Crystal record: PtZnGa2Al2 (R3m)

The starting structure is that of Al2Cu (I4/mmm), with Cu replaced by equal parts of Pt and Zn and half of the Al replaced by Ga in one ordered arrangement.

Method
We optimised the atoms and lattice with plane-wave PBEsol in GPAW, keeping the symmetry. For comparison we relaxed it with the machine-learned potential SevenNet-l3i5.

Computing times, on virtual CPUs of a shared server
Method | k-points | One run
PBEsol (GPAW) | 10×10×6 | 3.3 min on 4 CPUs
SevenNet-l3i5 | n/a | under 1 s on 1 CPU
One run is the wall time to compute the 6-atom cell from scratch, at fixed geometry with those k-points, plus any analysis of its bands, orbitals and charges, which differs between methods.

The density of states is a broadened average over interpolated bands, and can be 20% or more from the value at the Fermi level itself.

Structure
data_PtZnGa2Al2
_symmetry_space_group_name_H-M 'R3m'
_symmetry_Int_Tables_number 160
_cell_length_a 4.186
_cell_length_b 4.186
_cell_length_c 20.601
_cell_angle_alpha 90
_cell_angle_beta 90
_cell_angle_gamma 120
loop_
_atom_site_label
_atom_site_fract_x
_atom_site_fract_y
_atom_site_fract_z
Al1 0 0 0.6278
Al2 0 0 0.3771
Zn1 0 0 0.2498
Ga1 0 0 0.8735
Ga2 0 0 0.1233
Pt1 0 0 0.7484

Properties
Property | Method and value
Formation energy (eV/atom) | PBEsol gives −0.361, SevenNet-l3i5 gives −0.427
Volume per atom (Å³) | PBEsol gives 17.36, SevenNet-l3i5 gives 18.09
Bulk modulus (GPa) | SevenNet-l3i5 gives 86
Density of states at E_F (states/eV per atom) | PBEsol gives 0.32

It has no band gap in PBEsol.

Stability
At 0 K, SevenNet-l3i5 finds no imaginary vibration in a supercell of 24 atoms.